Relaxed structures: MgTe

Films of MgTe with (110) faces were cut to different thicknesses. Each has the bulk's composition, and bare surfaces. The in-plane lattice was held at the bulk's, and all atoms relaxed.

The (110) surface of MgTe (F-43m), 4.6 Å film, relaxed in PBE (GPAW):
4
Lattice="6.502 0 0 0 4.5976 0 0 0 15.3009" pbc="T T F"
Te 4.6 0 6.285
Mg 3.527 2.299 7.36
Mg 0.276 0 7.941
Te 1.349 2.299 9.016

The (110) surface of MgTe (F-43m), 4.6 Å film, relaxed in r2SCAN (VASP):
4
Lattice="6.4598 0 0 0 4.5678 0 0 0 15.3009" pbc="T T F"
Te 4.568 0 6.305
Mg 3.507 2.284 7.364
Mg 0.277 0 7.937
Te 1.338 2.284 8.996

The (110) surface of MgTe (F-43m), 6.9 Å film, relaxed in PBE (GPAW):
6
Lattice="6.502 0 0 0 4.5976 0 0 0 17.6018" pbc="T T F"
Te 4.864 0 6.344
Mg 3.495 2.299 6.947
Mg 6.241 0 8.801
Te 1.423 2.299 8.801
Mg 3.495 2.299 10.655
Te 4.864 0 11.258

The (110) surface of MgTe (F-43m), 6.9 Å film, relaxed in r2SCAN (VASP):
6
Lattice="6.4598 0 0 0 4.5678 0 0 0 17.6018" pbc="T T F"
Te 4.827 0 6.369
Mg 3.468 2.284 6.944
Mg 6.213 0 8.801
Te 1.422 2.284 8.801
Mg 3.468 2.284 10.658
Te 4.827 0 11.233

The (110) surface of MgTe (F-43m), 9.2 Å film, relaxed in PBE (GPAW):
8
Lattice="6.502 0 0 0 4.5976 0 0 0 19.9027" pbc="T T F"
Te 4.855 0 6.296
Mg 3.581 2.299 7.1
Mg 6.343 0 8.639
Te 1.476 2.299 8.9
Te 4.727 0 11.002
Mg 3.092 2.299 11.264
Mg 0.33 0 12.803
Te 1.604 2.299 13.606

The (110) surface of MgTe (F-43m), 9.2 Å film, relaxed in r2SCAN (VASP):
8
Lattice="6.4598 0 0 0 4.5678 0 0 0 19.9027" pbc="T T F"
Te 4.822 0 6.33
Mg 3.548 2.284 7.092
Mg 6.307 0 8.656
Te 1.472 2.284 8.898
Te 4.702 0 11.004
Mg 3.077 2.284 11.247
Mg 0.318 0 12.81
Te 1.593 2.284 13.572

The (110) surface of MgTe (F-43m), 11.5 Å film, relaxed in PBE (GPAW):
10
Lattice="6.502 0 0 0 4.5976 0 0 0 22.2036" pbc="T T F"
Te 4.915 0 6.327
Mg 3.605 2.299 7.04
Mg 6.352 0 8.715
Te 1.489 2.299 8.818
Te 4.785 0 11.102
Mg 3.129 2.299 11.102
Te 1.489 2.299 13.386
Mg 6.352 0 13.489
Mg 3.605 2.299 15.164
Te 4.915 0 15.877

The (110) surface of MgTe (F-43m), 11.5 Å film, relaxed in r2SCAN (VASP):
10
Lattice="6.4598 0 0 0 4.5678 0 0 0 22.2036" pbc="T T F"
Te 4.878 0 6.366
Mg 3.573 2.284 7.046
Mg 6.316 0 8.734
Te 1.485 2.284 8.831
Te 4.757 0 11.102
Mg 3.112 2.284 11.102
Te 1.485 2.284 13.373
Mg 6.316 0 13.47
Mg 3.573 2.284 15.158
Te 4.878 0 15.838
